Relaxed structures: LaP3O9

In LaP3O9, every P atom was replaced by N, As or Sb. Each began in the structure of LaP3O9, and the atoms and the lattice relaxed within its symmetry.

LaP3O9 (C2221), relaxed in PBEsol (VASP):
{"group": "C222_1", "cell": {"a": 8.637, "b": 11.306, "c": 7.41}, "sites": [["La", "4a", 0.1252, 0, 0.5], ["O", "4b", 0, 0.3758, 0.75], ["O", "8c", 0.0217, 0.1961, 0.541], ["O", "8c", 0.1385, 0.3911, 0.4585], ["O", "8c", 0.153, 0.3732, 0.0359], ["O", "8c", 0.1544, 0.0192, 0.1671], ["P", "4a", 0.2483, 0.5, 0.5], ["P", "8c", 0.0089, 0.3255, 0.9521]]}

LaN3O9 (C2221), unstable to distortion according to a learned potential, relaxed in PBEsol (VASP):
{"group": "C222_1", "cell": {"a": 10.546, "b": 11.674, "c": 6.878}, "sites": [["La", "4a", 0.063, 0, 0.5], ["N", "4a", 0.2359, 0, 0], ["N", "8c", 0.0154, 0.3155, 0.9304], ["O", "4b", 0, 0.3851, 0.75], ["O", "8c", 0.0403, 0.225, 0.5675], ["O", "8c", 0.0783, 0.3643, 0.0486], ["O", "8c", 0.1214, 0.0099, 0.1824], ["O", "8c", 0.2136, 0.4062, 0.4835]]}

LaAs3O9 (C2221), held on the lattice of LaP3O9, relaxed in PBEsol (VASP):
{"group": "C222_1", "cell": {"a": 8.637, "b": 11.306, "c": 7.411}, "sites": [["As", "4a", 0.2422, 0.5, 0.5], ["As", "8c", 0.0305, 0.3232, 0.9564], ["La", "4a", 0.1085, 0, 0.5], ["O", "4b", 0, 0.4005, 0.75], ["O", "8c", 0.0115, 0.18, 0.932], ["O", "8c", 0.128, 0.3822, 0.4226], ["O", "8c", 0.1514, 0.0372, 0.1796], ["O", "8c", 0.1899, 0.369, 0.0552]]}
